Relaxed structures: TiNb2N3

A uniaxial stress strained TiNb2N3 along [001]. Positive strain is tensile. Indices refer to the conventional cell of the ordered crystal (Immm). On the cubic axes of the simpler crystal in which Ti and Nb aren't told apart, [001] is of the type <110>. The atoms and the rest of the lattice relaxed, so that the only stress is the imposed one.

TiNb2N3 (Immm), -2% uniaxial strain along [001], relaxed in PBE:
{"group": "Immm", "cell": {"a": 3.101, "b": 4.371, "c": 9.147}, "sites": [["N", "2c", 0, 0, 0.5], ["N", "4i", 0, 0, 0.1567], ["Nb", "4j", 0, 0.5, 0.1718], ["Ti", "2b", 0, 0.5, 0.5]]}

TiNb2N3 (Immm), -1% uniaxial strain along [001], relaxed in PBE:
{"group": "Immm", "cell": {"a": 3.084, "b": 4.367, "c": 9.24}, "sites": [["N", "2c", 0, 0, 0.5], ["N", "4i", 0, 0, 0.1562], ["Nb", "4j", 0, 0.5, 0.1725], ["Ti", "2b", 0, 0.5, 0.5]]}

TiNb2N3 (Immm), +1% uniaxial strain along [001], relaxed in PBE:
{"group": "Immm", "cell": {"a": 3.051, "b": 4.359, "c": 9.427}, "sites": [["N", "2c", 0, 0, 0.5], ["N", "4i", 0, 0, 0.1554], ["Nb", "4j", 0, 0.5, 0.1734], ["Ti", "2b", 0, 0.5, 0.5]]}

TiNb2N3 (Immm), +2% uniaxial strain along [001], relaxed in PBE:
{"group": "Immm", "cell": {"a": 3.035, "b": 4.355, "c": 9.52}, "sites": [["N", "2c", 0, 0, 0.5], ["N", "4i", 0, 0, 0.155], ["Nb", "4j", 0, 0.5, 0.1737], ["Ti", "2b", 0, 0.5, 0.5]]}

TiNb2N3 (Immm), +2% uniaxial strain along [001], other dimensions held, relaxed in PBE:
{"group": "Immm", "cell": {"a": 3.067, "b": 4.363, "c": 9.52}, "sites": [["N", "2c", 0, 0, 0.5], ["N", "4i", 0, 0, 0.1552], ["Nb", "4j", 0, 0.5, 0.1738], ["Ti", "2b", 0, 0.5, 0.5]]}
